Relaxed structures: Ni2CuAl4

In Ni2CuAl4, every Ni atom was replaced by Co, Rh or Pt. Each began in the structure of Ni2CuAl4, and the atoms and the lattice relaxed within its symmetry.

Ni2CuAl4 (C2/m), relaxed in r2SCAN:
{"group": "C2/m", "cell": {"a": 10.551, "b": 2.738, "c": 6.55, "beta": 93.67}, "sites": [["Al", "4i", 0.106, 0, 0.8864], ["Al", "4i", 0.1305, 0.5, 0.2567], ["Cu", "2c", 0, 0, 0.5], ["Ni", "4i", 0.189, 0.5, 0.6304]]}

Ni2CuAl4 (C2/m), relaxed in PBEsol:
{"group": "C2/m", "cell": {"a": 10.513, "b": 2.745, "c": 6.545, "beta": 93.68}, "sites": [["Al", "4i", 0.1083, 0, 0.8887], ["Al", "4i", 0.1303, 0.5, 0.2581], ["Cu", "2c", 0, 0, 0.5], ["Ni", "4i", 0.1883, 0.5, 0.6296]]}

Ni2CuAl4 (C2/m), relaxed in HSEsol:
{"group": "C2/m", "cell": {"a": 10.493, "b": 2.751, "c": 6.485, "beta": 93.56}, "sites": [["Al", "4i", 0.108, 0, 0.8876], ["Al", "4i", 0.133, 0.5, 0.2604], ["Cu", "2c", 0, 0, 0.5], ["Ni", "4i", 0.1884, 0.5, 0.6319]]}

Ni2CuAl4 (C2/m), relaxed in HSE06:
{"group": "C2/m", "cell": {"a": 10.601, "b": 2.77, "c": 6.525, "beta": 93.48}, "sites": [["Al", "4i", 0.1073, 0, 0.8878], ["Al", "4i", 0.1337, 0.5, 0.2595], ["Cu", "2c", 0, 0, 0.5], ["Ni", "4i", 0.1886, 0.5, 0.6328]]}

Co2CuAl4 (C2/m), spin-polarized, relaxed in PBEsol:
{"group": "C2/m", "cell": {"a": 10.434, "b": 2.728, "c": 6.585, "beta": 92.54}, "sites": [["Al", "4i", 0.1063, 0, 0.8852], ["Al", "4i", 0.1338, 0.5, 0.2584], ["Co", "4i", 0.188, 0.5, 0.6277], ["Cu", "2c", 0, 0, 0.5]]}

Co2CuAl4 (C2/m), spin-polarized, relaxed in HSEsol (doubtful):
{"group": "C2/m", "cell": {"a": 10.004, "b": 2.824, "c": 6.734, "beta": 91.12}, "sites": [["Al", "4i", 0.1151, 0, 0.8913], ["Al", "4i", 0.1178, 0.5, 0.2497], ["Co", "4i", 0.198, 0.5, 0.6232], ["Cu", "2c", 0, 0, 0.5]]}

Pt2CuAl4 (C2/m), relaxed in PBEsol:
{"group": "C2/m", "cell": {"a": 8.803, "b": 3.81, "c": 6.076, "beta": 99.43}, "sites": [["Al", "4i", 0.0753, 0.5, 0.2575], ["Al", "4i", 0.1385, 0, 0.9229], ["Cu", "2c", 0, 0, 0.5], ["Pt", "4i", 0.2157, 0.5, 0.677]]}

Pt2CuAl4 (C2/m), relaxed in HSEsol:
{"group": "C2/m", "cell": {"a": 8.766, "b": 3.801, "c": 6.066, "beta": 99.55}, "sites": [["Al", "4i", 0.0764, 0.5, 0.2595], ["Al", "4i", 0.1389, 0, 0.9231], ["Cu", "2c", 0, 0, 0.5], ["Pt", "4i", 0.2151, 0.5, 0.6781]]}

Pt2CuAl4 (C2/m), relaxed in HSE06:
{"group": "C2/m", "cell": {"a": 8.83, "b": 3.817, "c": 6.123, "beta": 99.65}, "sites": [["Al", "4i", 0.078, 0.5, 0.26], ["Al", "4i", 0.1383, 0, 0.9244], ["Cu", "2c", 0, 0, 0.5], ["Pt", "4i", 0.2133, 0.5, 0.6801]]}

Pt2CuAl4 (C2/m), held on the lattice of Ni2CuAl4, relaxed in r2SCAN:
{"group": "C2/m", "cell": {"a": 10.553, "b": 2.738, "c": 6.549, "beta": 93.66}, "sites": [["Al", "4i", 0.108, 0, 0.9226], ["Al", "4i", 0.1124, 0.5, 0.2627], ["Cu", "2c", 0, 0, 0.5], ["Pt", "4i", 0.1911, 0.5, 0.6611]]}

Pt2CuAl4 (C2/m), held on the lattice of Ni2CuAl4, relaxed in PBEsol:
{"group": "C2/m", "cell": {"a": 10.513, "b": 2.745, "c": 6.545, "beta": 93.69}, "sites": [["Al", "4i", 0.1116, 0, 0.9275], ["Al", "4i", 0.1118, 0.5, 0.2647], ["Cu", "2c", 0, 0, 0.5], ["Pt", "4i", 0.1902, 0.5, 0.6602]]}

Pt2CuAl4 (C2/m), held on the lattice of Ni2CuAl4, relaxed in HSEsol:
{"group": "C2/m", "cell": {"a": 10.492, "b": 2.751, "c": 6.485, "beta": 93.57}, "sites": [["Al", "4i", 0.1102, 0, 0.9246], ["Al", "4i", 0.114, 0.5, 0.2645], ["Cu", "2c", 0, 0, 0.5], ["Pt", "4i", 0.1898, 0.5, 0.6599]]}

Pt2CuAl4 (C2/m), held on the lattice of Ni2CuAl4, relaxed in HSE06:
{"group": "C2/m", "cell": {"a": 10.605, "b": 2.769, "c": 6.525, "beta": 93.5}, "sites": [["Al", "4i", 0.1086, 0, 0.9226], ["Al", "4i", 0.1155, 0.5, 0.2637], ["Cu", "2c", 0, 0, 0.5], ["Pt", "4i", 0.1899, 0.5, 0.6601]]}
